Computed properties of BaFe2HfO6 (P4/mmm)

The starting structure is that of LaAlO3 (Pm-3m), with La replaced by equal parts of Ba and Hf and Al replaced by Fe in one ordered arrangement.

How was it computed?
The geometry is from PBE (our DFT code, 420 eV cutoff) under symmetry constraints. Single-point runs followed with SCAN (VASP). Values from the machine-learned potential PET-OMat-S follow a separate relaxation.

Computing times, on virtual CPUs of a shared Intel Xeon (Granite Rapids) server
Method | k-points | One run
PBE (our DFT code) | 8×8×4 | 57 s on 1 CPU
SCAN (VASP) | 8×8×4 | not given
HSEsol (our DFT code) | 5×5×2 | 1.8 min on 8 CPUs
PET-OMat-S | n/a | under 1 s on 1 CPU
One run is the wall time to compute the 10-atom cell from scratch, at fixed geometry with those k-points, plus any analysis of its bands, orbitals and charges, which differs between methods.

A machine-learned potential finds that this structure, once disturbed, distorts and gains at least 289 meV per atom. PBE often misses the gap of magnetic compounds like this one. Bulk BaFe2HfO6 was computed with parallel spins. At its relaxed geometry under PBE, the lower of two antiparallel starts ends about 90 meV per magnetic atom higher, and no other order was tried.

Where are the atoms?
The crystal is tetragonal, P4/mmm (No. 123), with a = 3.823 Å, c = 7.604 Å. Its sites are O 4i (0, 1/2, 0.203), 1a (0, 0, 0), 1b (0, 0, 1/2); Fe 2g (0, 0, 0.243); Ba 1d (1/2, 1/2, 1/2); Hf 1c (1/2, 1/2, 0).

What does the calculation predict?
Property | Method and value
Formation energy (eV/atom) | PBE gives −1.894
Spin moment per atom (μB) | PBE gives 0.54, SCAN gives 0.78
Volume per atom (Å³) | PBE gives 11.12, PET-OMat-S gives 12.00
Bulk modulus (GPa) | PBE gives 152

It has no band gap in PBE, and the states at the Fermi level are mainly Fe d. With 11×11×5 k-points in place of 8×8×4, PBE gives a spin moment per atom of 0.49 μB. The hybrid HSEsol in our DFT code disagrees on the spin moment per atom, giving 1.00 μB. Local-orbital PBE in the program CP2K has no result, as it didn't converge within the allowed steps.

What is known of its stability?
At 0 K, PET-OMat-S finds it unstable, with imaginary vibration at the zone centre (down to 240i cm⁻¹).